Computed properties of Ag2CdSiSTe3 (Cm)

This crystal was derived from Ag2HgGeSTe3 (Cm) by replacing Ge by Si, then replacing Hg by Cd.

How was it computed?
We optimised the atoms and lattice with plane-wave r2SCAN in VASP, keeping the symmetry. We then ran the hybrid HSE06 (VASP) on the result. For comparison we relaxed it with PBEsol (VASP).

Computing times, on virtual CPUs of a shared Intel Xeon server
Method | k-points | One run
r2SCAN (VASP) | 7×7×6 | not given
r2SCAN (GPAW) | 7×7×6 | 7.8 min on 8 CPUs
PBEsol (VASP) | 7×7×6 | not given
r2SCAN+D4 (VASP) | 7×7×6 | not given
MS-PBEl (VASP) | 7×7×6 | not given
HSE06 (VASP) | 6×6×6 | not given
revPBE0 (VASP) | 3×3×2 | not given
One run is the wall time to compute the 8-atom cell from scratch, at fixed geometry with those k-points, plus any analysis of its bands, orbitals and charges, which differs between methods. HSE06 (VASP) takes its exact exchange from every second k-point along each axis. Semilocal runs correct the energies, forces and stresses of revPBE0 (VASP) for a coarse k-mesh, and a single run's time leaves them out.

Spin-orbit coupling is left out of the properties listed below, though the crystal holds Te. The formation energy's elemental references include the S8 molecule.

Where are the atoms?
The crystal is monoclinic (Cm). Its primitive cell in extended XYZ format, in Å:
8
Lattice="4.2876 -4.3768 -0.0026 4.2876 4.3768 -0.0026 -4.1606 0 6.1677" pbc="T T T"
S 4.321 0 4.534
Si 6.069 0 3.29
Ag -0.018 -2.427 6.148
Ag -0.018 2.427 6.148
Te -0.469 0 4.835
Te 1.962 2.393 1.731
Te 1.962 -2.393 1.731
Cd 1.952 0 3.261

What is known of its stability?
At 0 K, the machine-learned potential PET-MAD-S 1.6 finds no imaginary vibration in a supercell of 64 atoms.

What does the calculation predict?
Property | Method and value
Band gap (eV) | r2SCAN gives 0.67, HSE06 gives 1.15, PBEsol gives 0.34
Formation energy (eV/atom) | r2SCAN gives −0.289, PBEsol gives −0.185
Volume per atom (Å³) | r2SCAN gives 28.92, PBEsol gives 27.98
Harmonic-mean electron mass (m_e) | r2SCAN gives 0.121, PBEsol gives 0.081

In r2SCAN the gap is indirect; the valence edge is mainly Te p and Ag d. revPBE0 typically makes a semiconductor's gap 0.6 eV too wide. The hybrid revPBE0 in the program VASP disagrees on the band gap, giving 1.79 eV.